Crystal record: Na2MgZrSeS3 (C2/m)

This crystal was modelled from Li2MgZrSe4 (P2/m) by replacing 75% of the Se by S in an ordered pattern, then replacing Li by Na, then rearranging the S and Se atoms into a pattern of space group C2/m.

Structure relaxed by HSE06 in the program VASP. Relaxed separately: r2SCAN (VASP) and the machine-learned potential PET-OMAD-S.

Computing times, on virtual CPUs of a shared AMD EPYC server
Method | k-points | One run
HSE06 (VASP) | 2×2×2 | 6 min on 12 CPUs
r2SCAN (VASP) | 4×4×4 | 4.5 min on 4 CPUs
HSE12s (VASP) | 2×2×2 | 4.1 min on 12 CPUs
PET-OMAD-S | n/a | under 1 s on 1 CPU
One run is the wall time to compute the 16-atom cell from scratch, at fixed geometry with those k-points, plus any analysis of its bands, orbitals and charges, which differs between methods. Semilocal runs correct the energies, forces and stresses of HSE06 (VASP) for a coarse k-mesh, and a single run's time leaves them out.

The formation energy's elemental references include the S8 molecule. The HSE06 k-mesh is coarse, which can put its gap about 0.05 eV off.

{"space_group": "C2/m (No. 12)", "abc_angstrom": [13.181, 7.576, 8.005], "angles": [90, 123.37, 90], "sites": [["Na", "2a", 0, 0, 0], ["Na", "2b", 0, 0.5, 0], ["Na", "4e", 0.25, 0.25, 0], ["Mg", "4f", 0.25, 0.25, 0.5], ["S", "4i", 0.2321, 0, 0.7083], ["Se", "4i", 0.2582, 0, 0.2746], ["S", "8j", 0.0076, 0.2514, 0.2855], ["Zr", "2c", 0, 0, 0.5], ["Zr", "2d", 0, 0.5, 0.5]]}

Mg has 4 S at 2.62 to 2.67 and 2 Se at 2.66 Å.

At 0 K, PET-OMAD-S finds no imaginary vibration at the zone centre.

Property | HSE06 | r2SCAN | PET-OMAD-S
Band gap (eV) | 1.90 | 1.35 | n/a
Formation energy (eV/atom) | −1.550 | −1.658 | −1.435
Volume per atom (Å³) | 20.86 | 20.79 | 20.53
Bulk modulus (GPa) | n/a | n/a | 49
Harmonic-mean electron mass (m_e) | n/a | 0.604 | n/a
Harmonic-mean hole mass (m_e) | n/a | 0.62 | n/a

In HSE06 the gap is direct in this ordered cell; the valence edge is mainly S p and Se p; the conduction edge is mainly Zr d.